Relaxed structures: CaSnO3

In CaSnO3, every Sn atom was replaced by Ti, Zr, Hf or Pb. Each began in the structure of CaSnO3, and the atoms and the lattice relaxed within its symmetry.

CaPbO3 (Pm-3m), unstable to distortion according to a learned potential, relaxed in PBE (VASP):
{"group": "Pm-3m", "cell": {"a": 4.249}, "sites": [["Ca", "1b", 0.5, 0.5, 0.5], ["O", "3d", 0, 0, 0.5], ["Pb", "1a", 0, 0, 0]]}

CaTiO3 (Pm-3m), held on the lattice of CaSnO3, relaxed in PBE (VASP):
{"group": "Pm-3m", "cell": {"a": 4.066}, "sites": [["Ca", "1b", 0.5, 0.5, 0.5], ["O", "3d", 0, 0, 0.5], ["Ti", "1a", 0, 0, 0]]}
